Crystal record: PbGePBr (Pmn21)

The starting structure is that of GeSe (Pnma), with half of the Ge replaced by Pb and Se replaced by equal parts of P and Br in one ordered arrangement.

Structure relaxed by rev-vdW-DF2 in the program Quantum ESPRESSO. Also run on that structure: the hybrid HSE06 (VASP) and LDA (GPAW).

Computing times, on virtual CPUs of a shared server
Method | k-points | One run
rev-vdW-DF2 (Quantum ESPRESSO) | 7×3×6 | 2.4 min on 6 CPUs
LDA (GPAW) | 7×3×6 | not given
HSE06 (VASP) | 4×1×3 | not given
One run is the wall time to compute the 8-atom cell from scratch, at fixed geometry with those k-points, plus any analysis of its bands, orbitals and charges, which differs between methods.

The HSE06 k-mesh misses a band edge, which was reached by a step of 0.27 eV along the rev-vdW-DF2 bands. Spin-orbit coupling is left out of the properties listed below, though the crystal holds Pb. The formation energy's elemental references include the Br2 molecule and orthorhombic P. In LDA, the conduction edge lies off the points of symmetry and was only roughly located, which at times puts the electron mass 10% or more off. In LDA, the valence edge lies off the points of symmetry and was only roughly located, which at times puts the hole mass 10% or more off.

The crystal is orthorhombic (Pmn21). Its primitive cell in POSCAR format:
PbGePBr
1.0
3.8701 0 0
0 11.4568 0
0 0 4.6189
P Ge Br Pb
2 2 2 2
Direct
0.5 0.5942 0.4913
0 0.4058 0.9913
0 0.602 0.1669
0.5 0.398 0.6669
0 0.897 0.4641
0.5 0.103 0.9641
0.5 0.7882 0.8776
0 0.2118 0.3776

Property | Method and value
Band gap (eV) | rev-vdW-DF2 gives 0.48, HSE06 gives 0.92, LDA gives 0.40
Formation energy (eV/atom) | rev-vdW-DF2 gives −0.434
Volume per atom (Å³) | rev-vdW-DF2 gives 25.60
Harmonic-mean electron mass (m_e) | LDA gives 0.326
Harmonic-mean hole mass (m_e) | LDA gives 0.38

In rev-vdW-DF2 the gap is indirect.